Relaxed structures: CoPtSi4

The amount of Ga in CoPtSi4 was varied, by putting it in place of one Pt atom in cells of 42 and 24 atoms. In each cell the atoms and the lattice relaxed.

Ga substituting for Pt in CoPtSi4 (R-3m), 14.3% Ga, relaxed in PBE:
{"group": "R-3", "cell": {"a": 10.326, "c": 19.919}, "sites": [["Co", "3b", 0, 0, 0.5], ["Co", "18f", 0.048, 0.8112, 0.1664], ["Ga", "3a", 0, 0, 0], ["Pt", "18f", 0.0487, 0.8092, 0.6667], ["Si", "6c", 0, 0, 0.1341], ["Si", "6c", 0, 0, 0.3848], ["Si", "18f", 0.0463, 0.8093, 0.5362], ["Si", "18f", 0.0479, 0.8087, 0.7965], ["Si", "18f", 0.0486, 0.8107, 0.2816], ["Si", "18f", 0.0489, 0.8061, 0.0527]]}

Ga substituting for Pt in CoPtSi4 (R-3m), 25% Ga, relaxed in PBE:
{"group": "R-3m", "cell": {"a": 7.753, "c": 20.286}, "sites": [["Co", "3b", 0, 0, 0.5], ["Co", "9d", 0, 0.5, 0.5], ["Ga", "3a", 0, 0, 0], ["Pt", "9e", 0, 0.5, 0], ["Si", "6c", 0, 0, 0.132], ["Si", "6c", 0, 0, 0.3869], ["Si", "18h", 0.0029, 0.5015, 0.1291], ["Si", "18h", 0.0067, 0.5034, 0.3877]]}
